BaTa2F6 (P-31m)

BaTa2F6 was built from BaV2F6 (P-31m) by replacing V by Ta.

r2SCAN: meta-GGA DFT (our DFT code), gave the structure
HSE06: hybrid DFT (our DFT code), relaxed for itself
PBEsol: plane-wave DFT (our DFT code), relaxed for itself
PBEsol+SOC: plane-wave DFT (VASP), at the r2SCAN geometry

Computing times, on virtual CPUs of a shared AMD EPYC server
Method | k-points | One run
r2SCAN (our DFT code) | 7×7×6 | 42 s on 1 CPU
r2SCAN (VASP) | 7×7×6 | not given
PBEsol (our DFT code) | 7×7×6 | 38 s on 1 CPU
PBEsol+SOC (VASP) | 7×7×6 | not given
r2SCAN+D3(BJ)-ATM (our DFT code) | 7×7×6 | 22 s on 1 CPU
TM (VASP) | 7×7×6 | not given
HSE06 (our DFT code) | 3×3×3 | 33 s on 1 CPU
M06-SX (VASP) | 3×3×3 | not given
One run is the wall time to compute the 9-atom cell from scratch, at fixed geometry with those k-points, plus any analysis of its bands, orbitals and charges, which differs between methods. Semilocal runs correct the energies, forces and stresses of HSE06 (our DFT code) and M06-SX (VASP) for a coarse k-mesh, and a single run's time leaves them out.

The cell's proportions changed by 46% as it relaxed. The HSE06 k-mesh is coarse, which can put its gap about 0.1 eV off.

data_BaTa2F6
_symmetry_space_group_name_H-M 'P-31m'
_symmetry_Int_Tables_number 162
_cell_length_a 4.744
_cell_length_b 4.744
_cell_length_c 6.891
_cell_angle_alpha 90
_cell_angle_beta 90
_cell_angle_gamma 120
loop_
_atom_site_label
_atom_site_fract_x
_atom_site_fract_y
_atom_site_fract_z
F1 0 0.3829 0.2637
Ta1 0.3333 0.6667 0.5
Ba1 0 0 0

Ba has 6 F at 2.57 Å.

At 0 K, r2SCAN finds no imaginary vibration at the zone centre.

Property | r2SCAN | HSE06 | PBEsol | PBEsol+SOC
Band gap (eV) | 0.42 | 0.61 | 0.49 | 0.20
Formation energy (eV/atom) | −2.910 | −2.737 | −2.661 | n/a
Volume per atom (Å³) | 14.92 | 14.96 | 14.69 | n/a
Bulk modulus (GPa) | n/a | n/a | 97 | n/a
Harmonic-mean electron mass (m_e) | 0.232 | 0.253 | 0.310 | n/a
Harmonic-mean hole mass (m_e) | n/a | 0.25 | n/a | n/a

In r2SCAN the gap is direct; the valence edge is mainly Ta d; the conduction edge is mainly Ta d. The machine-learned potential SevenNet-l3i5 disagrees on the volume per atom, giving 16.20 Å³.